Relaxed structures: LaOI

In LaOI, every La atom was replaced by Lu or Bi. Each began in the structure of LaOI, and the atoms and the lattice relaxed within its symmetry.

LaOI (P4/nmm), relaxed in rev-vdW-DF2 (VASP) (doubtful: two programs disagree under rev-vdW-DF2):
{"group": "P4/nmm", "origin": 2, "cell": {"a": 4.149, "c": 9.098}, "sites": [["I", "2c", 0.25, 0.25, 0.3355], ["La", "2c", 0.25, 0.25, 0.8693], ["O", "2a", 0.25, 0.75, 0]]}

LaOI (P4/nmm), relaxed in BEEF-vdW (VASP):
{"group": "P4/nmm", "origin": 2, "cell": {"a": 4.191, "c": 9.815}, "sites": [["I", "2c", 0.25, 0.25, 0.3177], ["La", "2c", 0.25, 0.25, 0.8783], ["O", "2a", 0.25, 0.75, 0]]}

LaOI (P4/nmm), relaxed in PBEsol+D3 (SIESTA):
{"group": "P4/nmm", "origin": 2, "cell": {"a": 4.11, "c": 8.709}, "sites": [["I", "2c", 0.25, 0.25, 0.3455], ["La", "2c", 0.25, 0.25, 0.8633], ["O", "2a", 0.25, 0.75, 0]]}

LuOI (P4/nmm), relaxed in r2SCAN+D3(BJ) (VASP):
{"group": "P4/nmm", "origin": 2, "cell": {"a": 3.855, "c": 9.147}, "sites": [["I", "2c", 0.25, 0.25, 0.322], ["Lu", "2c", 0.25, 0.25, 0.883], ["O", "2a", 0.25, 0.75, 0]]}

LuOI (P4/nmm), relaxed in rev-vdW-DF2 (VASP):
{"group": "P4/nmm", "origin": 2, "cell": {"a": 3.856, "c": 9.166}, "sites": [["I", "2c", 0.25, 0.25, 0.3227], ["Lu", "2c", 0.25, 0.25, 0.8829], ["O", "2a", 0.25, 0.75, 0]]}

LuOI (P4/nmm), relaxed in BEEF-vdW (VASP):
{"group": "P4/nmm", "origin": 2, "cell": {"a": 3.911, "c": 9.79}, "sites": [["I", "2c", 0.25, 0.25, 0.3076], ["Lu", "2c", 0.25, 0.25, 0.8904], ["O", "2a", 0.25, 0.75, 0]]}

LuOI (P4/nmm), relaxed in PBEsol+D3 (SIESTA):
{"group": "P4/nmm", "origin": 2, "cell": {"a": 3.815, "c": 8.823}, "sites": [["I", "2c", 0.25, 0.25, 0.331], ["Lu", "2c", 0.25, 0.25, 0.8781], ["O", "2a", 0.25, 0.75, 0]]}

BiOI (P4/nmm), relaxed in BEEF-vdW (VASP):
{"group": "P4/nmm", "origin": 2, "cell": {"a": 4.063, "c": 9.886}, "sites": [["Bi", "2c", 0.25, 0.25, 0.8746], ["I", "2c", 0.25, 0.25, 0.3172], ["O", "2a", 0.25, 0.75, 0]]}

BiOI (P4/nmm), relaxed in PBEsol+D3 (SIESTA):
{"group": "P4/nmm", "origin": 2, "cell": {"a": 4.008, "c": 8.682}, "sites": [["Bi", "2c", 0.25, 0.25, 0.8569], ["I", "2c", 0.25, 0.25, 0.3456], ["O", "2a", 0.25, 0.75, 0]]}

LuOI (P4/nmm), held on the lattice of LaOI, relaxed in r2SCAN+D3(BJ) (VASP):
{"group": "P4/nmm", "origin": 2, "cell": {"a": 4.149, "c": 9.163}, "sites": [["I", "2c", 0.25, 0.25, 0.3051], ["Lu", "2c", 0.25, 0.25, 0.8999], ["O", "2a", 0.25, 0.75, 0]]}

LuOI (P4/nmm), held on the lattice of LaOI, relaxed in rev-vdW-DF2 (VASP):
{"group": "P4/nmm", "origin": 2, "cell": {"a": 4.149, "c": 9.098}, "sites": [["I", "2c", 0.25, 0.25, 0.3083], ["Lu", "2c", 0.25, 0.25, 0.8985], ["O", "2a", 0.25, 0.75, 0]]}

LuOI (P4/nmm), held on the lattice of LaOI, relaxed in BEEF-vdW (VASP):
{"group": "P4/nmm", "origin": 2, "cell": {"a": 4.191, "c": 9.815}, "sites": [["I", "2c", 0.25, 0.25, 0.2926], ["Lu", "2c", 0.25, 0.25, 0.9049], ["O", "2a", 0.25, 0.75, 0]]}

LuOI (P4/nmm), held on the lattice of LaOI, relaxed in PBEsol+D3 (SIESTA):
{"group": "P4/nmm", "origin": 2, "cell": {"a": 4.11, "c": 8.712}, "sites": [["I", "2c", 0.25, 0.25, 0.3192], ["Lu", "2c", 0.25, 0.25, 0.8928], ["O", "2a", 0.25, 0.75, 0]]}
